Relaxed structures: Cs2HfBr6

Films of Cs2HfBr6 with (111) faces were cut to different thicknesses. Each has the bulk's composition, and bare surfaces. The in-plane lattice was held at the bulk's, and all atoms relaxed.

Cs2HfBr6 (Fm-3m), relaxed in HSE06:
{"group": "Fm-3m", "cell": {"a": 11.141}, "sites": [["Br", "24e", 0, 0, 0.2349], ["Cs", "8c", 0.25, 0.25, 0.25], ["Hf", "4a", 0, 0, 0]]}

Cs2HfBr6 (Fm-3m), relaxed in r2SCAN+rVV10+SOC:
{"group": "Fm-3m", "cell": {"a": 10.76}, "sites": [["Br", "24e", 0, 0, 0.2427], ["Cs", "8c", 0.25, 0.25, 0.25], ["Hf", "4a", 0, 0, 0]]}

The (111) surface of Cs2HfBr6 (Fm-3m), 6.2 Å film, relaxed in HSE06:
9
Lattice="7.881 0 0 -3.9405 6.8251 0 0 0 16.1091" pbc="T T F"
Br -1.853 3.48 6.541
Br 1.853 3.48 6.541
Br 0 6.69 6.541
Cs 0 0 6.699
Hf 0 4.55 8.055
Cs 3.941 2.275 9.41
Br 0 2.411 9.568
Br -1.853 5.62 9.568
Br 1.853 5.62 9.568

The (111) surface of Cs2HfBr6 (Fm-3m), 6.2 Å film, relaxed in PBEsol:
9
Lattice="7.6251 0 0 -3.8125 6.6035 0 0 0 16.1091" pbc="T T F"
Br -1.84 3.34 6.548
Br 1.84 3.34 6.548
Br 0 6.527 6.548
Cs 0 0 6.71
Hf 0 4.402 8.055
Cs 3.813 2.201 9.399
Br 0 2.278 9.561
Br -1.84 5.465 9.561
Br 1.84 5.465 9.561

The (111) surface of Cs2HfBr6 (Fm-3m), 6.2 Å film, relaxed in r2SCAN:
9
Lattice="7.7584 0 0 -3.8792 6.719 0 0 0 16.1091" pbc="T T F"
Br -1.853 3.409 6.541
Br 1.853 3.409 6.541
Br 0 6.619 6.541
Cs 0 0 6.664
Hf 0 4.479 8.055
Cs 3.879 2.24 9.445
Br 0 2.34 9.568
Br -1.853 5.549 9.568
Br 1.853 5.549 9.568

The (111) surface of Cs2HfBr6 (Fm-3m), 6.2 Å film, relaxed in r2SCAN+rVV10+SOC:
9
Lattice="7.6093 0 0 -3.8046 6.5898 0 0 0 16.1091" pbc="T T F"
Br -1.846 3.327 6.542
Br 1.846 3.327 6.542
Br 0 6.525 6.542
Cs 0 0 6.642
Hf 0 4.393 8.055
Cs 3.805 2.197 9.467
Br 0 2.261 9.567
Br -1.846 5.459 9.567
Br 1.846 5.459 9.567

The (111) surface of Cs2HfBr6 (Fm-3m), 12.4 Å film, relaxed in HSE06:
18
Lattice="7.881 0 0 -3.9405 6.8251 0 0 0 22.3274" pbc="T T F"
Br -1.865 3.473 6.432
Br 1.865 3.473 6.432
Br 0 6.704 6.432
Cs 0 0 6.607
Hf 0 4.55 7.896
Br 0 2.426 9.456
Br -1.839 5.612 9.456
Br 1.839 5.612 9.456
Cs 3.941 2.275 9.566
Cs 0 4.55 12.761
Br 2.101 1.213 12.871
Br 5.78 1.213 12.871
Br 3.941 4.399 12.871
Hf 3.941 2.275 14.431
Cs 0 0 15.72
Br 3.941 0.121 15.895
Br 2.075 3.352 15.895
Br 5.806 3.352 15.895

The (111) surface of Cs2HfBr6 (Fm-3m), 12.4 Å film, relaxed in PBEsol:
18
Lattice="7.6251 0 0 -3.8125 6.6035 0 0 0 22.3274" pbc="T T F"
Br -1.853 3.332 6.544
Br 1.853 3.332 6.544
Br 0 6.542 6.544
Cs 0 0 6.718
Hf 0 4.402 8.003
Cs 3.813 2.201 9.612
Br 0 2.292 9.552
Br -1.827 5.457 9.552
Br 1.827 5.457 9.552
Cs 0 4.402 12.716
Br 1.985 1.146 12.776
Br 5.64 1.146 12.776
Br 3.813 4.311 12.776
Hf 3.813 2.201 14.325
Cs 0 0 15.61
Br 3.813 0.061 15.784
Br 1.959 3.271 15.784
Br 5.666 3.271 15.784

The (111) surface of Cs2HfBr6 (Fm-3m), 12.4 Å film, relaxed in r2SCAN:
18
Lattice="7.7584 0 0 -3.8792 6.719 0 0 0 22.3274" pbc="T T F"
Br -1.864 3.403 6.482
Br 1.864 3.403 6.482
Br 0 6.632 6.482
Cs 0 0 6.62
Hf 0 4.479 7.952
Br 0 2.353 9.506
Br -1.841 5.542 9.506
Br 1.841 5.542 9.506
Cs 3.879 2.24 9.588
Cs 0 4.479 12.74
Br 2.038 1.177 12.821
Br 5.72 1.177 12.821
Br 3.879 4.366 12.821
Hf 3.879 2.24 14.375
Cs 0 0 15.708
Br 3.879 0.087 15.845
Br 2.015 3.316 15.845
Br 5.743 3.316 15.845

The (111) surface of Cs2HfBr6 (Fm-3m), 12.4 Å film, relaxed in r2SCAN+rVV10+SOC:
18
Lattice="7.6093 0 0 -3.8046 6.5898 0 0 0 22.3274" pbc="T T F"
Br -1.857 3.321 6.537
Br 1.857 3.321 6.537
Br 0 6.537 6.537
Cs 0 0 6.654
Hf 0 4.393 8.009
Cs 3.805 2.197 9.621
Br 0 2.273 9.557
Br -1.836 5.453 9.557
Br 1.836 5.453 9.557
Cs 0 4.393 12.707
Br 1.968 1.136 12.77
Br 5.641 1.136 12.77
Br 3.805 4.317 12.77
Hf 3.805 2.197 14.318
Cs 0 0 15.674
Br 3.805 0.052 15.791
Br 1.948 3.269 15.791
Br 5.662 3.269 15.791

The (111) surface of Cs2HfBr6 (Fm-3m), 18.7 Å film, relaxed in HSE06:
27
Lattice="7.881 0 0 -3.9405 6.8251 0 0 0 28.5456" pbc="T T F"
Br -1.866 3.473 6.369
Br 1.866 3.473 6.369
Br 0 6.704 6.369
Cs 0 0 6.548
Hf 0 4.55 7.833
Br 0 2.427 9.392
Br -1.839 5.612 9.392
Br 1.839 5.612 9.392
Cs 3.941 2.275 9.484
Cs 0 4.55 12.677
Br 2.089 1.206 12.763
Br 5.792 1.206 12.763
Br 3.941 4.413 12.763
Hf 3.941 2.275 14.273
Br 3.94 0.137 15.782
Br 2.089 3.344 15.782
Br 5.792 3.344 15.782
Cs 0 0 15.869
Cs 3.941 2.275 19.061
Br 0 2.123 19.154
Br -2.102 5.763 19.154
Br 2.102 5.763 19.154
Hf 0 0 20.713
Cs 0 4.55 21.998
Br 1.866 1.077 22.176
Br 6.015 1.077 22.176
Br 3.94 4.671 22.176

The (111) surface of Cs2HfBr6 (Fm-3m), 18.7 Å film, relaxed in PBEsol:
27
Lattice="7.6251 0 0 -3.8125 6.6035 0 0 0 28.5456" pbc="T T F"
Br -1.853 3.332 6.539
Br 1.853 3.332 6.539
Br 0 6.542 6.539
Cs 0 0 6.713
Hf 0 4.402 7.998
Br 0 2.292 9.547
Br -1.827 5.457 9.547
Br 1.827 5.457 9.547
Cs 3.813 2.201 9.606
Cs 0 4.402 12.716
Br 1.972 1.139 12.77
Br 5.653 1.139 12.77
Br 3.813 4.326 12.77
Hf 3.813 2.201 14.273
Cs 0 0 15.829
Br 3.813 0.076 15.775
Br 1.972 3.264 15.775
Br 5.653 3.264 15.775
Cs 3.813 2.201 18.939
Br 0 2.11 18.998
Br -1.985 5.549 18.998
Br 1.985 5.549 18.998
Hf 0 0 20.547
Cs 0 4.402 21.832
Br 1.853 1.07 22.006
Br 5.772 1.07 22.006
Br 3.813 4.464 22.006

The (111) surface of Cs2HfBr6 (Fm-3m), 18.7 Å film, relaxed in r2SCAN:
27
Lattice="7.7584 0 0 -3.8792 6.719 0 0 0 28.5456" pbc="T T F"
Br -1.864 3.403 6.426
Br 1.864 3.403 6.426
Br 0 6.631 6.426
Cs 0 0 6.567
Hf 0 4.479 7.897
Cs 3.879 2.24 9.526
Br 0 2.354 9.451
Br -1.841 5.542 9.451
Br 1.841 5.542 9.451
Cs 0 4.479 12.691
Br 2.028 1.171 12.761
Br 5.731 1.171 12.761
Br 3.879 4.378 12.761
Hf 3.879 2.24 14.273
Br 3.879 0.102 15.784
Br 2.028 3.309 15.784
Br 5.731 3.309 15.784
Cs 0 0 15.855
Cs 3.879 2.24 19.019
Br 0 2.126 19.095
Br -2.038 5.656 19.095
Br 2.038 5.656 19.095
Hf 0 0 20.649
Cs 0 4.479 21.978
Br 1.864 1.076 22.12
Br 5.895 1.076 22.12
Br 3.879 4.567 22.12

The (111) surface of Cs2HfBr6 (Fm-3m), 18.7 Å film, relaxed in r2SCAN+rVV10+SOC:
27
Lattice="7.6093 0 0 -3.8046 6.5898 0 0 0 28.5456" pbc="T T F"
Br -1.857 3.321 6.538
Br 1.857 3.321 6.538
Br 0 6.537 6.538
Cs 0 0 6.656
Hf 0 4.393 8.011
Cs 3.805 2.197 9.615
Br 0 2.273 9.559
Br -1.836 5.453 9.559
Br 1.836 5.453 9.559
Cs 0 4.393 12.717
Br 1.958 1.13 12.765
Br 5.651 1.13 12.765
Br 3.805 4.329 12.765
Hf 3.805 2.197 14.273
Cs 0 0 15.829
Br 3.805 0.064 15.78
Br 1.958 3.263 15.78
Br 5.651 3.263 15.78
Cs 3.805 2.197 18.93
Br 0 2.12 18.987
Br -1.969 5.53 18.987
Br 1.969 5.53 18.987
Hf 0 0 20.534
Cs 0 4.393 21.889
Br 1.857 1.072 22.007
Br 5.753 1.072 22.007
Br 3.805 4.446 22.007
